Relaxed structures: In3GaP3As

In In3GaP3As, one Ga atom in 4 was replaced by Ti, Zn or Hg. All runs used one cell of 32 atoms, in which the atoms and the lattice relaxed.

In3GaP3As (Amm2), relaxed in r2SCAN+D3(BJ)-ATM:
{"group": "Amm2", "cell": {"a": 4.121, "b": 8.225, "c": 11.661}, "sites": [["As", "2b", 0.5, 0, 0.385], ["Ga", "2a", 0, 0, 0.5044], ["In", "2a", 0, 0, 0.0002], ["In", "4e", 0.5, 0.2463, 0.7478], ["P", "2b", 0.5, 0, 0.8756], ["P", "4d", 0, 0.2394, 0.6197]]}

Ti substituting for Ga in In3GaP3As (Amm2), 1 in 4, spin-polarized, relaxed in r2SCAN:
{"group": "Cmm2", "cell": {"a": 8.313, "b": 16.583, "c": 11.674}, "sites": [["As", "4c", 0.25, 0.25, 0.1138], ["As", "4d", 0.2479, 0.5, 0.6152], ["Ga", "2b", 0, 0.5, 0.4981], ["Ga", "4e", 0, 0.2493, 0.9948], ["In", "2a", 0, 0, 0.0005], ["In", "2b", 0, 0.5, 0.0007], ["In", "4e", 0, 0.2527, 0.5004], ["In", "8f", 0.2488, 0.3762, 0.2517], ["In", "8f", 0.2493, 0.3732, 0.7529], ["P", "4c", 0.25, 0.25, 0.6251], ["P", "4d", 0.2496, 0, 0.1251], ["P", "4e", 0, 0.1243, 0.379], ["P", "4e", 0, 0.1297, 0.8801], ["P", "4e", 0, 0.3696, 0.8812], ["P", "4e", 0, 0.3817, 0.3804], ["Ti", "2a", 0, 0, 0.4921]]}

Ti substituting for Ga in In3GaP3As (Amm2), 1 in 4, spin-polarized, relaxed in PBEsol:
{"group": "Cmm2", "cell": {"a": 8.275, "b": 16.493, "c": 11.647}, "sites": [["As", "4c", 0.25, 0.25, 0.114], ["As", "4d", 0.2493, 0, 0.6147], ["Ga", "2b", 0, 0.5, 0.4975], ["Ga", "4e", 0, 0.2495, 0.9948], ["In", "2a", 0, 0, 0.0005], ["In", "2b", 0, 0.5, 0.0006], ["In", "4e", 0, 0.2521, 0.5003], ["In", "8f", 0.2488, 0.3763, 0.2519], ["In", "8f", 0.2495, 0.373, 0.7531], ["P", "4c", 0.25, 0.25, 0.6248], ["P", "4d", 0.2498, 0, 0.1249], ["P", "4e", 0, 0.1225, 0.3797], ["P", "4e", 0, 0.1297, 0.8801], ["P", "4e", 0, 0.3698, 0.8808], ["P", "4e", 0, 0.3813, 0.3803], ["Ti", "2a", 0, 0, 0.4928]]}

Ti substituting for Ga in In3GaP3As (Amm2), 1 in 4, spin-polarized, relaxed in r2SCAN+D3(BJ)-ATM:
{"group": "Cmm2", "cell": {"a": 8.282, "b": 16.523, "c": 11.629}, "sites": [["As", "4c", 0.25, 0.25, 0.1137], ["As", "4d", 0.248, 0.5, 0.6152], ["Ga", "2b", 0, 0.5, 0.4981], ["Ga", "4e", 0, 0.2493, 0.9949], ["In", "2a", 0, 0, 0.0004], ["In", "2b", 0, 0.5, 0.0006], ["In", "4e", 0, 0.2528, 0.5004], ["In", "8f", 0.2488, 0.3761, 0.2517], ["In", "8f", 0.2493, 0.3732, 0.7529], ["P", "4c", 0.25, 0.25, 0.6252], ["P", "4d", 0.2496, 0, 0.1251], ["P", "4e", 0, 0.1244, 0.379], ["P", "4e", 0, 0.1297, 0.8801], ["P", "4e", 0, 0.3695, 0.8812], ["P", "4e", 0, 0.3818, 0.3804], ["Ti", "2a", 0, 0, 0.492]]}

Zn substituting for Ga in In3GaP3As (Amm2), 1 in 4, relaxed in r2SCAN:
{"group": "Cmm2", "cell": {"a": 8.261, "b": 16.527, "c": 11.684}, "sites": [["As", "4c", 0.25, 0.25, 0.1149], ["As", "4d", 0.2481, 0, 0.6139], ["Ga", "2b", 0, 0.5, 0.4989], ["Ga", "4e", 0, 0.2494, 0.9952], ["In", "2a", 0, 0, 0.9998], ["In", "2b", 0, 0.5, 0.0008], ["In", "4e", 0, 0.2502, 0.4982], ["In", "8f", 0.2483, 0.1238, 0.2536], ["In", "8f", 0.2487, 0.3745, 0.7507], ["P", "4c", 0.25, 0.25, 0.6247], ["P", "4d", 0.2495, 0, 0.1261], ["P", "4e", 0, 0.1206, 0.3811], ["P", "4e", 0, 0.13, 0.8796], ["P", "4e", 0, 0.3695, 0.8814], ["P", "4e", 0, 0.3812, 0.381], ["Zn", "2a", 0, 0, 0.4916]]}

Zn substituting for Ga in In3GaP3As (Amm2), 1 in 4, relaxed in PBEsol:
{"group": "Cmm2", "cell": {"a": 8.227, "b": 16.455, "c": 11.629}, "sites": [["As", "4c", 0.25, 0.25, 0.1151], ["As", "4d", 0.2469, 0, 0.6132], ["Ga", "2b", 0, 0.5, 0.4991], ["Ga", "4e", 0, 0.2494, 0.9951], ["In", "2a", 0, 0, 0.9998], ["In", "2b", 0, 0.5, 0.0009], ["In", "4e", 0, 0.2502, 0.4982], ["In", "8f", 0.2482, 0.1239, 0.2538], ["In", "8f", 0.2487, 0.3746, 0.7506], ["P", "4c", 0.25, 0.25, 0.6247], ["P", "4d", 0.2495, 0, 0.1262], ["P", "4e", 0, 0.1203, 0.3816], ["P", "4e", 0, 0.1298, 0.8794], ["P", "4e", 0, 0.3697, 0.8812], ["P", "4e", 0, 0.3812, 0.381], ["Zn", "2a", 0, 0, 0.4914]]}

Zn substituting for Ga in In3GaP3As (Amm2), 1 in 4, relaxed in r2SCAN+D3(BJ)-ATM:
{"group": "Cmm2", "cell": {"a": 8.23, "b": 16.466, "c": 11.64}, "sites": [["As", "4c", 0.25, 0.25, 0.1149], ["As", "4d", 0.248, 0, 0.6137], ["Ga", "2b", 0, 0.5, 0.4989], ["Ga", "4e", 0, 0.2494, 0.9952], ["In", "2a", 0, 0, 0.9997], ["In", "2b", 0, 0.5, 0.0008], ["In", "4e", 0, 0.2502, 0.4981], ["In", "8f", 0.2483, 0.1239, 0.2536], ["In", "8f", 0.2487, 0.3745, 0.7507], ["P", "4c", 0.25, 0.25, 0.6247], ["P", "4d", 0.2495, 0, 0.1261], ["P", "4e", 0, 0.1205, 0.3812], ["P", "4e", 0, 0.13, 0.8796], ["P", "4e", 0, 0.3695, 0.8815], ["P", "4e", 0, 0.3813, 0.381], ["Zn", "2a", 0, 0, 0.4917]]}

Hg substituting for Ga in In3GaP3As (Amm2), 1 in 4, relaxed in r2SCAN:
{"group": "Cmm2", "cell": {"a": 8.25, "b": 16.618, "c": 11.802}, "sites": [["As", "4c", 0.25, 0.25, 0.1125], ["As", "4d", 0.2383, 0.5, 0.6233], ["Ga", "2b", 0, 0.5, 0.4936], ["Ga", "4e", 0, 0.2481, 0.9951], ["Hg", "2a", 0, 0, 0.4884], ["In", "2a", 0, 0, 0.9999], ["In", "2b", 0, 0.5, 0.0012], ["In", "4e", 0, 0.2525, 0.4996], ["In", "8f", 0.2471, 0.3723, 0.7539], ["In", "8f", 0.2493, 0.3753, 0.2501], ["P", "4c", 0.25, 0.25, 0.6255], ["P", "4d", 0.2492, 0, 0.126], ["P", "4e", 0, 0.1286, 0.3741], ["P", "4e", 0, 0.1295, 0.8798], ["P", "4e", 0, 0.3684, 0.8844], ["P", "4e", 0, 0.3816, 0.3801]]}

Hg substituting for Ga in In3GaP3As (Amm2), 1 in 4, relaxed in PBEsol:
{"group": "Cmm2", "cell": {"a": 8.212, "b": 16.545, "c": 11.748}, "sites": [["As", "4c", 0.25, 0.25, 0.1127], ["As", "4d", 0.24, 0.5, 0.6226], ["Ga", "2b", 0, 0.5, 0.4938], ["Ga", "4e", 0, 0.248, 0.9949], ["Hg", "2a", 0, 0, 0.4884], ["In", "2a", 0, 0, 0.9998], ["In", "2b", 0, 0.5, 0.0012], ["In", "4e", 0, 0.2524, 0.4995], ["In", "8f", 0.247, 0.3725, 0.7538], ["In", "8f", 0.2493, 0.3753, 0.2503], ["P", "4c", 0.25, 0.25, 0.6255], ["P", "4d", 0.2492, 0, 0.1262], ["P", "4e", 0, 0.128, 0.3747], ["P", "4e", 0, 0.1293, 0.8796], ["P", "4e", 0, 0.3686, 0.8843], ["P", "4e", 0, 0.3814, 0.3801]]}

Hg substituting for Ga in In3GaP3As (Amm2), 1 in 4, relaxed in r2SCAN+D3(BJ)-ATM:
{"group": "Cmm2", "cell": {"a": 8.218, "b": 16.556, "c": 11.759}, "sites": [["As", "4c", 0.25, 0.25, 0.1125], ["As", "4d", 0.2384, 0.5, 0.6232], ["Ga", "2b", 0, 0.5, 0.4937], ["Ga", "4e", 0, 0.248, 0.9951], ["Hg", "2a", 0, 0, 0.4884], ["In", "2a", 0, 0, 0.9998], ["In", "2b", 0, 0.5, 0.0011], ["In", "4e", 0, 0.2526, 0.4996], ["In", "8f", 0.2471, 0.3724, 0.7539], ["In", "8f", 0.2492, 0.3752, 0.2501], ["P", "4c", 0.25, 0.25, 0.6255], ["P", "4d", 0.2493, 0, 0.126], ["P", "4e", 0, 0.1286, 0.3741], ["P", "4e", 0, 0.1294, 0.8798], ["P", "4e", 0, 0.3684, 0.8845], ["P", "4e", 0, 0.3816, 0.3802]]}
